Relaxed structures: ZnTiO3

The amount of Al in ZnTiO3 was varied, by putting it in place of one Zn atom in cells of 40 and 20 atoms. In each cell the atoms and the lattice relaxed.

Al substituting for Zn in ZnTiO3 (R3c), 12.5% Al, spin-polarized, relaxed in PBEsol (Quantum ESPRESSO):
{"group": "R3", "cell": {"a": 10.105, "c": 13.718}, "sites": [["Al", "3a", 0, 0, 0.7962], ["O", "9b", 0.0026, 0.8139, 0.2317], ["O", "9b", 0.0078, 0.3206, 0.2329], ["O", "9b", 0.0108, 0.692, 0.728], ["O", "9b", 0.016, 0.8626, 0.8919], ["O", "9b", 0.02, 0.1642, 0.397], ["O", "9b", 0.166, 0.4986, 0.4022], ["O", "9b", 0.1732, 0.1521, 0.5615], ["O", "9b", 0.1751, 0.0202, 0.0639], ["Ti", "3a", 0, 0, 0.0013], ["Ti", "3a", 0, 0, 0.4984], ["Ti", "9b", 0.1662, 0.3386, 0.8306], ["Ti", "9b", 0.1684, 0.3389, 0.3329], ["Zn", "3a", 0, 0, 0.2825], ["Zn", "9b", 0.1648, 0.8277, 0.6097], ["Zn", "9b", 0.1655, 0.8281, 0.1127]]}

Al substituting for Zn in ZnTiO3 (R3c), 25% Al, spin-polarized, relaxed in PBEsol (Quantum ESPRESSO):
20
Lattice="-5.036 0 0 2.518 -4.3613 0 2.518 -1.4538 9.1366" pbc="T T T"
Zn 0 -2.908 0.782
O -1.041 -4.477 1.491
O 1.879 -3.024 1.491
O -0.838 -1.222 1.491
Ti -2.518 -1.454 2.418
Al 2.518 -4.361 2.806
O 0.827 -4.409 3.643
O -1.714 -2.873 3.643
O 0.887 -1.44 3.643
Ti 0 -2.908 4.608
Zn -2.518 -1.454 5.336
O -0.885 -4.167 5.947
O 1.534 -3.044 5.947
O -0.648 -1.511 5.947
Ti 2.518 -4.361 6.874
Zn 0 -2.908 7.562
O 3.4 -5.627 8.267
O 0.98 -4.492 8.267
O 3.173 -2.964 8.267
Ti -2.518 -1.454 9.12
